Relaxed structures from a DFT study of interstitial B in AlF3 (R-3c)

They can include metastable forms and reference structures, such as a clean host or a free molecule. Learned potentials proposed many of the starting structures, and made any amorphous part.

A periodic cell (Al16BF48, net moment 1 μB), relaxed in HSE06:
65
Lattice="-4.884 -8.4593 0 -9.768 0 0 -4.884 -2.8198 -8.323" pbc="T T T"
F -11.138 -8.137 -7.35
F -13.571 -4.005 -7.447
F -14.208 -9.871 -7.288
F -9.289 -9.873 -7.267
F -16.037 -8.108 -7.29
F -13.586 -7.405 -7.267
F -8.716 -7.393 -7.305
F -11.679 -5.707 -7.319
F -6.893 -5.644 -7.309
F -8.7 -3.862 -7.283
F -11.147 -3.185 -7.29
F -6.241 -3.21 -7.275
Al -9.735 -8.412 -6.255
Al -12.139 -4.34 -6.322
Al -14.624 -8.47 -6.243
Al -7.292 -4.25 -6.247
F -15.653 -9.531 -5.217
F -10.829 -9.353 -5.215
F -13.228 -8.828 -5.186
F -8.324 -8.684 -5.156
F -15.053 -7.112 -5.158
F -10.174 -6.989 -5.248
F -13.208 -5.417 -5.249
F -8.343 -5.276 -5.221
F -5.944 -4.75 -5.193
F -10.766 -4.57 -5.189
B -13.11 -2.821 -5.203
F -7.637 -2.822 -5.203
F -4.623 -2.821 -5.201
Al -12.177 -9.854 -4.16
Al -9.74 -5.634 -4.163
Al -7.256 -9.761 -4.082
Al -14.618 -5.689 -4.15
F -11.781 -8.46 -3.098
F -6.792 -8.395 -3.085
F -13.601 -6.71 -3.1
F -8.702 -6.7 -3.138
F -11.155 -5.995 -3.116
F -6.254 -5.965 -3.056
F -9.322 -4.233 -3.118
F -4.408 -4.23 -3.138
F -11.148 -2.458 -3.116
F -6.24 -2.432 -3.131
F -8.701 -1.782 -3.124
F -3.803 -1.636 -2.956
Al -12.168 -7.049 -2.073
Al -7.294 -7.026 -2.055
Al -9.731 -2.819 -2.082
Al -4.843 -2.809 -2.07
F -5.885 -3.908 -1.101
F -10.168 -1.385 -1.091
F -13.197 -8.09 -1.04
F -8.311 -8.11 -1.046
F -10.743 -7.404 -1.039
F -5.883 -7.372 -0.983
F -12.573 -5.642 -1.04
F -7.764 -5.641 -1.042
F -10.74 -3.881 -1.043
F -8.311 -3.172 -1.037
F -3.43 -3.193 -1.041
F -5.286 -1.439 -0.991
Al -7.294 -4.256 -0.028
Al -12.167 -4.233 -0.01
Al -9.727 -0.014 -0.012
Al -4.847 -0.005 -0.001

A periodic cell (Al16BF48, charge -1), relaxed in HSE06:
65
Lattice="-4.884 -8.4593 0 -9.768 0 0 -4.884 -2.8198 -8.323" pbc="T T T"
Al -14.604 -2.846 -8.319
Al -9.739 -2.836 -8.316
F -13.634 -4.089 -7.524
F -14.21 -9.872 -7.286
F -9.291 -9.86 -7.278
F -16.046 -8.108 -7.287
F -11.136 -8.13 -7.343
F -13.598 -7.419 -7.282
F -8.736 -7.375 -7.342
F -11.707 -5.696 -7.317
F -6.891 -5.642 -7.313
F -8.692 -3.866 -7.272
F -11.148 -3.189 -7.332
F -6.26 -3.201 -7.285
Al -12.203 -4.316 -6.286
Al -14.628 -8.474 -6.23
Al -9.716 -8.409 -6.247
Al -7.277 -4.249 -6.241
F -10.198 -6.98 -5.255
F -15.604 -9.511 -5.188
F -10.82 -9.34 -5.207
F -13.202 -8.816 -5.194
F -8.311 -8.53 -5.173
F -15.079 -7.122 -5.151
F -13.193 -5.572 -5.231
F -8.316 -5.289 -5.211
F -5.934 -4.763 -5.201
F -10.719 -4.591 -5.217
B -13.022 -2.819 -5.203
F -7.631 -2.823 -5.203
F -4.613 -2.82 -5.198
Al -12.161 -9.855 -4.167
Al -14.599 -5.693 -4.158
Al -9.744 -5.63 -4.176
Al -7.32 -9.787 -4.118
F -11.78 -8.462 -3.093
F -6.82 -8.406 -3.089
F -13.622 -6.73 -3.062
F -8.715 -6.685 -3.123
F -11.164 -5.994 -3.119
F -6.253 -5.973 -3.064
F -9.325 -4.232 -3.121
F -4.409 -4.243 -3.126
F -11.147 -2.453 -3.075
F -6.26 -2.442 -3.12
F -8.692 -1.779 -3.134
F -3.866 -1.553 -2.879
Al -12.166 -7.052 -2.071
Al -7.289 -7.04 -2.063
Al -9.739 -2.808 -2.09
Al -4.835 -2.796 -2.086
F -10.727 -7.401 -1.057
F -5.877 -3.902 -1.097
F -8.309 -3.182 -1.058
F -3.414 -3.194 -1.057
F -10.18 -1.363 -1.123
F -13.181 -8.089 -1.024
F -8.31 -8.1 -1.025
F -5.874 -7.378 -0.988
F -12.561 -5.641 -1.041
F -7.738 -5.641 -1.042
F -10.725 -3.884 -1.025
F -5.301 -1.459 -0.96
Al -12.165 -4.23 -0.013
Al -7.288 -4.243 -0.02

A periodic cell (Al16BF48, charge -3), relaxed in HSE06:
65
Lattice="-4.884 -8.4593 0 -9.768 0 0 -4.884 -2.8198 -8.323" pbc="T T T"
Al -12.149 -7.03 -8.282
F -9.553 -9.295 -7.834
Al -19.137 -11.079 -7.746
F -13.729 -4.351 -7.583
F -14.124 -9.845 -7.326
F -16.002 -8.11 -7.295
F -13.663 -7.348 -7.302
F -11.756 -5.564 -7.31
F -6.787 -5.595 -7.35
F -8.599 -3.832 -7.334
F -11.041 -3.168 -7.299
F -8.609 -7.279 -7.233
F -6.161 -3.142 -7.18
F -11.284 -7.959 -7.133
Al -14.566 -8.463 -6.251
Al -7.223 -4.23 -6.259
Al -12.318 -4.103 -6.292
Al -9.33 -8.68 -6.116
B -3.617 -2.35 -5.738
F -15.526 -9.552 -5.255
F -8.396 -5.219 -5.306
F -13.149 -8.819 -5.21
F -10.075 -7.079 -5.173
F -13.231 -5.325 -5.174
F -10.845 -4.613 -5.184
F -7.613 -2.826 -5.202
F -10.768 -9.345 -5.113
F -7.929 -8.142 -5.079
F -14.956 -7.13 -5.135
F -6.035 -4.878 -5.132
F -4.736 -3.001 -4.983
Al -17.108 -9.822 -4.321
Al -9.753 -5.668 -4.21
Al -7.245 -1.412 -4.155
Al -14.587 -5.675 -4.117
F -11.19 -2.566 -3.285
F -9.342 -4.25 -3.186
F -8.704 -1.808 -3.203
F -6.826 -8.55 -3.083
F -13.57 -6.752 -3.071
F -8.641 -6.621 -3.089
F -11.144 -6.064 -3.097
F -11.801 -8.508 -3.013
F -6.195 -6.058 -3.048
F -4.424 -4.326 -2.986
F -6.293 -2.471 -3.049
F -3.832 -1.689 -2.995
Al -9.788 -2.832 -2.156
Al -4.819 -2.817 -2.081
Al -12.174 -7.075 -2.012
Al -7.201 -7.133 -2.041
F -10.251 -1.527 -1.211
F -8.345 -8.134 -1.095
F -10.754 -3.976 -1.105
F -8.298 -3.287 -1.139
F -5.89 -7.602 -1.045
F -10.709 -7.379 -1.023
F -7.613 -5.692 -0.985
F -12.55 -5.63 -1.035
F -5.829 -3.854 -1.009
F -3.389 -3.158 -1.032
F -5.257 -1.423 -1.002
F -13.106 -8.103 -0.882
Al -9.687 -8.461 -0.009
Al -12.138 -4.207 0

A periodic cell (Al16BF48, charge -2, net moment 1 μB), relaxed in HSE06:
65
Lattice="-4.884 -8.4593 0 -9.768 0 0 -4.884 -2.8198 -8.323" pbc="T T T"
Al -9.703 -2.86 -8.314
Al -7.317 -7.045 -8.243
F -13.586 -3.908 -7.401
F -14.248 -9.851 -7.33
F -9.386 -9.909 -7.282
F -16.076 -8.157 -7.27
F -11.189 -8.154 -7.334
F -13.604 -7.399 -7.262
F -11.779 -5.663 -7.333
F -8.753 -3.858 -7.29
F -6.356 -3.281 -7.338
F -11.191 -3.168 -7.285
F -8.757 -7.426 -7.245
F -6.838 -5.731 -7.105
Al -14.621 -8.485 -6.255
Al -9.802 -8.496 -6.257
Al -12.22 -4.246 -6.294
Al -7.03 -4.493 -5.777
F -5.308 -4.077 -5.412
F -10.345 -7.105 -5.263
F -8.631 -5.329 -5.342
F -15.668 -9.561 -5.241
F -10.801 -9.546 -5.234
F -13.218 -8.943 -5.233
F -8.376 -8.833 -5.208
F -14.937 -7.104 -5.237
F -13.119 -5.388 -5.243
F -10.868 -4.575 -5.191
F -12.639 -2.819 -5.242
F -7.638 -2.921 -5.137
Al -9.898 -5.726 -4.171
Al -4.846 -5.526 -4.229
Al -7.299 -1.468 -4.154
Al -12.201 -1.431 -4.184
B -6.753 -5.544 -3.549
F -11.908 -8.454 -3.151
F -6.882 -8.524 -3.168
F -11.366 -5.989 -3.152
F -11.186 -2.508 -3.156
F -9.121 -6.918 -3.123
F -13.7 -6.677 -3.084
F -9.587 -4.334 -3.081
F -4.248 -4.157 -3.058
F -6.133 -2.271 -3.103
F -8.725 -1.874 -3.136
F -3.783 -1.742 -3.065
F -7.227 -4.309 -3.011
Al -7.381 -7.005 -2.232
Al -12.286 -7.055 -2.065
Al -9.784 -2.879 -2.089
Al -4.809 -2.823 -2.045
F -8.367 -8.115 -1.118
F -5.954 -7.426 -1.051
F -10.191 -1.438 -1.11
F -13.302 -8.108 -1.048
F -10.851 -7.459 -1.041
F -12.623 -5.632 -0.983
F -10.798 -3.866 -0.969
F -5.835 -3.882 -1.002
F -8.379 -3.18 -1.015
F -5.283 -1.437 -1.016
F -7.853 -5.687 -0.939
F -3.414 -3.123 -0.924
Al -7.323 -4.269 -0.051
Al -0.108 -0.035 -0.01

A periodic cell (Al16BF48, charge +1), relaxed in DD-RSH-CAM:
65
Lattice="-4.884 -8.4593 0 -9.768 0 0 -4.884 -2.8198 -8.323" pbc="T T T"
Al -4.913 -2.84 -8.317
F -11.834 -5.532 -7.484
F -15.966 -8.07 -7.431
F -11.165 -3.097 -7.36
F -14.234 -9.871 -7.272
F -9.572 -9.878 -7.304
F -11.122 -7.942 -7.338
F -8.663 -7.553 -7.258
F -7.049 -5.666 -7.266
F -8.795 -3.84 -7.306
F -6.325 -3.3 -7.331
F -13.552 -7.448 -7.212
F -13.634 -3.806 -7.198
Al -12.109 -4.165 -6.373
Al -14.68 -8.475 -6.289
Al -9.807 -8.457 -6.266
Al -7.441 -4.23 -6.303
F -15.777 -9.448 -5.298
F -10.943 -9.367 -5.258
F -15.527 -7.04 -5.341
F -12.863 -5.357 -5.32
F -10.707 -4.573 -5.343
F -7.666 -2.804 -5.256
F -8.47 -8.964 -5.221
F -10.122 -7.039 -5.219
F -8.434 -5.22 -5.201
F -6.117 -4.777 -5.244
F -12.512 -2.88 -5.178
F -13.396 -8.808 -5.083
B -5.671 -5.894 -4.485
Al -7.346 -9.868 -4.2
Al -9.832 -5.63 -4.203
Al -7.325 -1.424 -4.164
Al -13.602 -5.537 -3.814
F -6.655 -6.065 -3.452
F -11.445 -6.017 -3.276
F -7.055 -8.416 -3.209
F -6.141 -2.44 -3.239
F -11.112 -2.305 -3.161
F -9.577 -4.263 -3.128
F -8.636 -1.918 -3.104
F -3.783 -1.761 -3.066
F -11.807 -8.538 -3.025
F -8.919 -6.644 -3.044
F -4.012 -4.107 -2.94
F -13.564 -6.921 -2.83
Al -7.406 -7.082 -2.117
Al -9.796 -2.824 -2.1
Al -4.84 -2.735 -2.045
Al -12.132 -7.185 -1.915
F -5.918 -7.506 -1.168
F -5.963 -3.796 -1.18
F -10.671 -7.356 -1.058
F -12.516 -5.655 -1.054
F -7.599 -5.666 -1.079
F -10.93 -3.732 -1.093
F -8.456 -3.339 -1.063
F -10.025 -1.406 -1.057
F -5.266 -1.331 -1.07
F -8.333 -8.084 -1.027
F -3.588 -3.157 -0.864
F -13.134 -8.111 -0.825
Al -7.319 -4.212 -0.054
Al -9.726 -8.421 -0.013
Al -2.462 -4.229 -0.003

A periodic cell (Al16BF48, net moment 1 μB), relaxed in DD-RSH-CAM:
65
Lattice="-4.884 -8.4593 0 -9.768 0 0 -4.884 -2.8198 -8.323" pbc="T T T"
F -13.503 -3.917 -7.483
F -11.071 -8.054 -7.362
F -14.338 -9.861 -7.302
F -9.393 -9.892 -7.255
F -15.962 -7.984 -7.288
F -8.644 -7.522 -7.299
F -11.778 -5.714 -7.322
F -7.03 -5.642 -7.294
F -8.621 -3.734 -7.282
F -11.077 -3.292 -7.272
F -6.167 -3.323 -7.281
F -13.514 -7.508 -7.245
Al -9.735 -8.425 -6.252
Al -12.152 -4.345 -6.334
Al -14.624 -8.472 -6.236
Al -7.279 -4.242 -6.245
F -10.052 -6.981 -5.268
F -13.273 -5.339 -5.276
F -15.734 -9.432 -5.23
F -10.865 -9.286 -5.213
F -13.291 -8.965 -5.189
F -8.407 -5.138 -5.216
F -5.981 -4.816 -5.192
F -10.849 -4.669 -5.176
B -13.115 -2.821 -5.203
F -7.494 -2.822 -5.203
F -4.618 -2.822 -5.202
F -8.389 -8.763 -5.129
F -14.933 -7.12 -5.138
Al -12.163 -9.861 -4.161
Al -14.619 -5.677 -4.153
Al -9.74 -5.631 -4.17
Al -7.268 -9.757 -4.071
F -8.63 -6.596 -3.161
F -4.51 -4.212 -3.15
F -11.914 -8.461 -3.111
F -6.893 -8.39 -3.082
F -13.529 -6.581 -3.107
F -11.078 -6.119 -3.119
F -9.454 -4.242 -3.103
F -11.076 -2.351 -3.135
F -6.166 -2.321 -3.125
F -8.621 -1.91 -3.123
F -6.188 -6.049 -3.044
F -3.735 -1.726 -2.923
Al -12.166 -7.051 -2.08
Al -7.294 -7.019 -2.058
Al -9.729 -2.816 -2.083
Al -4.843 -2.813 -2.06
F -13.273 -7.97 -1.056
F -8.385 -8.011 -1.069
F -5.956 -3.821 -1.113
F -10.053 -1.369 -1.119
F -10.818 -7.536 -1.041
F -5.956 -7.46 -0.969
F -12.424 -5.641 -1.042
F -7.664 -5.641 -1.042
F -10.818 -3.746 -1.042
F -8.386 -3.271 -1.013
F -3.505 -3.312 -1.026
F -5.17 -1.454 -0.965
Al -7.294 -4.264 -0.025
Al -12.166 -4.231 -0.003
Al -9.727 -0.011 -0.022
Al -4.845 -0.008 0

A periodic cell (Al16BF48, charge -1), relaxed in DD-RSH-CAM:
65
Lattice="-4.884 -8.4593 0 -9.768 0 0 -4.884 -2.8198 -8.323" pbc="T T T"
Al -9.734 -2.837 -8.317
F -13.557 -4 -7.57
F -14.336 -9.86 -7.303
F -9.397 -9.879 -7.271
F -11.083 -8.055 -7.347
F -15.979 -7.991 -7.279
F -13.534 -7.512 -7.26
F -8.672 -7.501 -7.339
F -11.801 -5.706 -7.314
F -7.027 -5.642 -7.295
F -8.62 -3.74 -7.269
F -11.079 -3.3 -7.324
F -6.19 -3.313 -7.296
Al -12.207 -4.311 -6.308
Al -14.63 -8.476 -6.222
Al -9.719 -8.424 -6.245
Al -7.266 -4.241 -6.24
F -10.084 -6.97 -5.278
F -13.255 -5.489 -5.253
F -15.68 -9.417 -5.2
F -10.851 -9.279 -5.2
F -13.258 -8.946 -5.203
F -8.371 -8.612 -5.153
F -8.374 -5.157 -5.202
F -5.968 -4.823 -5.205
F -10.795 -4.684 -5.206
B -13.017 -2.821 -5.204
F -7.494 -2.821 -5.203
F -4.6 -2.823 -5.203
F -14.966 -7.131 -5.129
Al -12.149 -9.862 -4.166
Al -14.603 -5.678 -4.16
Al -9.746 -5.627 -4.183
Al -7.324 -9.79 -4.097
F -11.912 -8.462 -3.11
F -6.916 -8.396 -3.089
F -13.556 -6.603 -3.068
F -8.65 -6.592 -3.146
F -11.096 -6.113 -3.128
F -6.199 -6.049 -3.059
F -9.452 -4.244 -3.101
F -4.514 -4.224 -3.133
F -11.078 -2.343 -3.083
F -6.189 -2.332 -3.11
F -8.619 -1.903 -3.137
F -3.789 -1.643 -2.835
Al -12.165 -7.053 -2.079
Al -7.292 -7.031 -2.067
Al -9.734 -2.806 -2.089
Al -4.836 -2.803 -2.07
F -10.796 -7.53 -1.066
F -5.944 -3.821 -1.101
F -10.069 -1.35 -1.147
F -13.254 -7.972 -1.043
F -8.377 -8.009 -1.048
F -5.944 -7.46 -0.981
F -12.411 -5.641 -1.042
F -7.646 -5.641 -1.042
F -10.796 -3.752 -1.017
F -8.378 -3.273 -1.033
F -3.486 -3.31 -1.039
F -5.186 -1.472 -0.937
Al -7.292 -4.251 -0.015
Al -12.165 -4.23 -0.004
Al -9.72 -0.02 -0.012

A periodic cell (Al16BF48, charge -2, net moment 1 μB), relaxed in DD-RSH-CAM:
65
Lattice="-4.884 -8.4593 0 -9.768 0 0 -4.884 -2.8198 -8.323" pbc="T T T"
Al -7.319 -7.038 -8.249
F -13.553 -3.817 -7.371
F -6.303 -3.379 -7.367
F -9.519 -9.915 -7.261
F -14.379 -9.85 -7.342
F -15.998 -8.036 -7.287
F -11.12 -8.038 -7.322
F -11.883 -5.652 -7.339
F -8.75 -3.782 -7.319
F -11.174 -3.24 -7.306
F -13.535 -7.503 -7.246
F -8.683 -7.549 -7.249
F -6.962 -5.732 -7.078
Al -14.621 -8.492 -6.255
Al -9.799 -8.492 -6.25
Al -12.212 -4.241 -6.293
Al -7.008 -4.535 -5.746
F -5.311 -4.177 -5.453
F -15.751 -9.448 -5.25
F -10.182 -7.069 -5.273
F -8.63 -5.17 -5.273
F -10.874 -9.417 -5.216
F -13.298 -9.073 -5.227
F -8.445 -8.942 -5.196
F -14.801 -7.099 -5.247
F -13.114 -5.318 -5.216
F -10.886 -4.646 -5.21
F -7.489 -2.931 -5.158
F -12.546 -2.834 -5.226
Al -9.888 -5.699 -4.163
Al -14.593 -5.536 -4.241
Al -7.302 -1.487 -4.156
Al -12.212 -1.434 -4.176
B -6.724 -5.582 -3.539
F -7.017 -8.526 -3.156
F -11.335 -6.087 -3.194
F -11.114 -2.404 -3.168
F -12.032 -8.482 -3.139
F -9.091 -6.815 -3.094
F -13.658 -6.601 -3.077
F -9.675 -4.333 -3.05
F -7.239 -4.337 -3.063
F -4.334 -4.157 -3.068
F -6.108 -2.239 -3.121
F -8.66 -1.992 -3.139
F -3.739 -1.844 -3.06
Al -7.388 -7.015 -2.201
Al -12.287 -7.056 -2.074
Al -9.778 -2.875 -2.087
Al -4.83 -2.83 -2.052
F -8.428 -8.037 -1.109
F -10.895 -7.542 -1.074
F -6.005 -7.527 -1.054
F -10.042 -1.419 -1.13
F -13.341 -7.989 -1.015
F -12.495 -5.618 -1.007
F -5.914 -3.799 -1.023
F -10.87 -3.728 -0.971
F -8.438 -3.289 -1.006
F -5.21 -1.434 -1.042
F -7.743 -5.694 -0.918
F -3.5 -3.22 -0.907
Al -7.323 -4.268 -0.038
Al -4.845 -0.036 -0.008
Al -0.101 -0.038 -0.008

A periodic cell (Al16BF48, charge +3), relaxed in HSE06:
65
Lattice="-4.884 -8.4593 0 -9.768 0 0 -4.884 -2.8198 -8.323" pbc="T T T"
Al -9.79 -2.855 -8.317
F -9.34 -9.848 -7.389
F -16.037 -8.123 -7.424
F -6.37 -3.009 -7.36
F -14.145 -9.953 -7.301
F -11.173 -8.043 -7.296
F -8.68 -7.431 -7.339
F -11.837 -5.586 -7.327
F -6.875 -5.546 -7.338
F -8.859 -4.005 -7.269
F -11.232 -3.081 -7.299
F -13.658 -7.374 -7.206
F -13.724 -3.875 -7.157
Al -14.637 -8.571 -6.36
Al -7.336 -4.077 -6.449
Al -9.761 -8.481 -6.303
Al -12.176 -4.192 -6.292
F -10.848 -9.535 -5.315
F -15.699 -9.438 -5.258
F -10.624 -4.609 -5.307
F -8.376 -8.864 -5.245
F -13.305 -8.784 -5.173
F -10.079 -7.037 -5.22
F -15.747 -6.878 -5.185
F -5.982 -4.614 -5.193
F -7.811 -2.886 -5.25
F -7.955 -5.562 -5.081
F -13.044 -5.3 -5.086
F -12.549 -2.876 -5.133
B -6.53 -5.785 -4.639
Al -7.34 -9.836 -4.171
Al -9.744 -5.668 -4.173
Al -7.33 -1.441 -4.227
Al -13.05 -5.358 -3.375
F -11.348 -5.925 -3.261
F -6.503 -5.8 -3.265
F -11.648 -8.525 -3.151
F -6.968 -8.366 -3.177
F -9.352 -4.248 -3.201
F -6.284 -2.518 -3.226
F -13.568 -6.967 -3.106
F -4.397 -4.157 -3.081
F -11.162 -2.409 -3.149
F -8.697 -1.756 -3.112
F -3.867 -1.722 -3.092
F -8.864 -6.703 -3.016
Al -9.754 -2.803 -2.11
Al -4.944 -2.723 -2.059
Al -12.168 -7.38 -1.966
Al -7.401 -7.125 -1.984
F -12.696 -5.629 -1.415
F -5.836 -7.406 -1.166
F -10.855 -3.903 -1.163
F -5.938 -3.853 -1.093
F -8.395 -3.237 -1.052
F -5.423 -1.353 -1.056
F -8.329 -8.242 -0.995
F -10.725 -7.318 -1.034
F -7.726 -5.698 -0.992
F -3.501 -3.133 -1.024
F -10.188 -1.435 -1.012
F -13.136 -8.317 -0.94
Al -7.338 -4.216 -0.002
Al -2.424 -4.157 -0.028
Al -9.768 -0.019 -0.008

A periodic cell (Al16BF48, charge -3), relaxed in HSE06:
65
Lattice="-4.884 -8.4593 0 -9.768 0 0 -4.884 -2.8198 -8.323" pbc="T T T"
Al -17.024 -7.047 -8.32
Al -12.195 -7.015 -8.295
F -9.683 -9.35 -7.718
Al -14.2 -2.639 -7.667
F -13.721 -4.365 -7.541
F -6.817 -5.611 -7.359
F -14.117 -9.831 -7.339
F -16.017 -8.137 -7.289
F -13.738 -7.295 -7.332
F -11.738 -5.558 -7.302
F -8.585 -3.819 -7.339
F -11.022 -3.169 -7.291
F -8.613 -7.351 -7.244
F -6.134 -3.15 -7.218
F -11.425 -7.98 -7.147
Al -14.558 -8.458 -6.259
Al -7.204 -4.225 -6.279
Al -12.276 -4.125 -6.255
Al -9.259 -8.718 -6.069
B -13.315 -2.37 -5.711
F -8.366 -5.196 -5.286
F -15.501 -9.556 -5.244
F -13.125 -8.816 -5.228
F -10.061 -7.063 -5.228
F -5.976 -4.872 -5.207
F -10.816 -4.607 -5.18
F -7.566 -2.812 -5.228
F -10.717 -9.321 -5.081
F -7.905 -8.129 -5.053
F -14.946 -7.141 -5.126
F -13.195 -5.345 -5.145
F -4.715 -2.987 -4.987
Al -17.067 -9.843 -4.282
Al -12.115 -9.867 -4.169
Al -9.745 -5.681 -4.216
Al -14.592 -5.677 -4.125
F -11.177 -2.58 -3.266
F -9.353 -4.273 -3.159
F -8.704 -1.831 -3.239
F -6.819 -8.56 -3.075
F -8.683 -6.661 -3.107
F -11.165 -6.083 -3.121
F -6.265 -6.015 -3.131
F -6.288 -2.465 -3.054
F -11.836 -8.516 -3.001
F -13.605 -6.756 -3.049
F -4.441 -4.333 -2.987
F -3.814 -1.707 -2.975
Al -7.226 -7.1 -2.074
Al -9.778 -2.821 -2.143
Al -4.828 -2.826 -2.075
Al -12.194 -7.08 -2.008
F -10.233 -1.498 -1.216
F -8.341 -8.12 -1.099
F -5.886 -7.481 -1.126
F -10.754 -3.973 -1.096
F -8.295 -3.23 -1.145
F -10.719 -7.382 -1.03
F -12.566 -5.637 -1.035
F -7.686 -5.644 -1.047
F -5.851 -3.858 -1.009
F -3.41 -3.186 -1.02
F -5.25 -1.423 -1.002
F -13.122 -8.08 -0.836
Al -9.681 -8.452 -0.015

A periodic cell (Al16BF48, charge +3), relaxed in DD-RSH-CAM:
65
Lattice="-4.884 -8.4593 0 -9.768 0 0 -4.884 -2.8198 -8.323" pbc="T T T"
Al -14.657 -2.838 -8.321
F -15.958 -8.049 -7.465
F -9.488 -9.843 -7.384
F -6.337 -3.127 -7.37
F -14.251 -9.973 -7.313
F -11.089 -7.912 -7.298
F -8.597 -7.545 -7.319
F -11.966 -5.587 -7.329
F -6.961 -5.566 -7.301
F -8.823 -3.936 -7.281
F -11.196 -3.182 -7.343
F -13.581 -7.487 -7.192
F -13.671 -3.769 -7.128
Al -14.638 -8.596 -6.376
Al -7.348 -4.091 -6.433
Al -9.761 -8.48 -6.295
Al -12.16 -4.192 -6.292
F -10.627 -4.697 -5.352
F -10.922 -9.425 -5.32
F -15.765 -9.344 -5.291
F -7.732 -2.875 -5.262
F -8.449 -9.002 -5.242
F -13.376 -8.886 -5.159
F -9.959 -7.056 -5.199
F -6.082 -6.852 -5.202
F -6.016 -4.63 -5.178
F -12.39 -2.88 -5.122
F -7.98 -5.48 -5.047
F -13.02 -5.204 -5.034
B -6.563 -5.772 -4.631
Al -7.324 -9.829 -4.176
Al -9.75 -5.67 -4.174
Al -7.323 -1.451 -4.225
F -11.346 -5.968 -3.324
F -6.532 -5.819 -3.281
Al -13.012 -5.334 -3.35
F -6.187 -2.451 -3.27
F -7.085 -8.339 -3.206
F -9.489 -4.235 -3.216
F -11.749 -8.546 -3.132
F -13.547 -6.92 -3.1
F -11.072 -2.261 -3.144
F -8.61 -1.876 -3.094
F -3.767 -1.838 -3.074
F -8.852 -6.611 -2.985
F -4.4 -4.203 -3.014
Al -9.748 -2.803 -2.105
Al -4.919 -2.744 -2.067
Al -12.186 -7.369 -1.983
Al -7.41 -7.117 -1.992
F -12.604 -5.6 -1.464
F -5.889 -7.514 -1.185
F -10.931 -3.787 -1.176
F -10.764 -7.392 -1.056
F -6.007 -3.755 -1.109
F -5.322 -1.356 -1.093
F -8.37 -8.161 -0.999
F -7.606 -5.713 -0.976
F -8.467 -3.375 -1.049
F -3.565 -3.207 -0.967
F -10.041 -1.448 -0.988
F -13.181 -8.175 -0.91
Al -7.333 -4.221 -0.003
Al -2.422 -4.151 -0.013
Al -4.906 -0.05 -0.018

A periodic cell (Al16BF48, charge +2, net moment 1 μB), relaxed in DD-RSH-CAM:
65
Lattice="-4.884 -8.4593 0 -9.768 0 0 -4.884 -2.8198 -8.323" pbc="T T T"
Al -7.344 -7.046 -8.312
Al -4.949 -2.853 -8.303
F -11.873 -5.526 -7.493
F -15.961 -8.041 -7.382
F -11.186 -3.09 -7.366
F -14.229 -9.901 -7.312
F -9.585 -9.872 -7.322
F -11.119 -7.917 -7.321
F -7.018 -5.653 -7.251
F -8.809 -3.858 -7.302
F -6.345 -3.277 -7.318
F -13.549 -7.474 -7.223
F -8.657 -7.541 -7.247
F -13.669 -3.788 -7.18
Al -12.139 -4.164 -6.401
Al -14.641 -8.533 -6.324
Al -9.809 -8.462 -6.266
Al -7.428 -4.209 -6.325
F -13.022 -5.344 -5.371
F -10.739 -4.642 -5.369
F -15.772 -9.423 -5.305
F -10.945 -9.363 -5.252
F -8.474 -8.991 -5.232
F -15.357 -6.995 -5.239
F -10.095 -7.04 -5.177
F -8.339 -5.218 -5.196
F -5.985 -4.756 -5.202
F -12.485 -2.911 -5.156
F -7.644 -2.829 -5.242
F -13.384 -8.84 -5.109
B -5.671 -5.871 -4.48
Al -9.747 -5.604 -4.257
Al -7.343 -9.861 -4.201
Al -7.331 -1.426 -4.163
Al -13.277 -5.492 -3.731
F -6.455 -5.998 -3.363
F -11.594 -5.891 -3.317
F -7.069 -8.369 -3.242
F -9.615 -4.253 -3.169
F -6.155 -2.413 -3.229
F -11.115 -2.283 -3.152
F -8.85 -6.58 -3.066
F -8.642 -1.915 -3.099
F -3.772 -1.784 -3.061
F -11.855 -8.487 -3.048
F -4.158 -4.144 -3.009
F -13.648 -6.881 -2.85
Al -7.408 -7.103 -2.081
Al -9.804 -2.821 -2.095
Al -4.864 -2.733 -2.045
Al -12.21 -7.241 -1.866
F -5.935 -7.532 -1.161
F -5.974 -3.801 -1.181
F -8.363 -8.116 -1.05
F -10.706 -7.375 -1.085
F -12.541 -5.682 -1.056
F -7.59 -5.689 -1.064
F -10.943 -3.765 -1.107
F -8.471 -3.372 -1.081
F -5.293 -1.348 -1.067
F -10.058 -1.434 -1.024
F -3.581 -3.197 -0.905
F -13.189 -8.161 -0.833
Al -7.32 -4.217 -0.059
Al -9.748 -8.45 -0.028
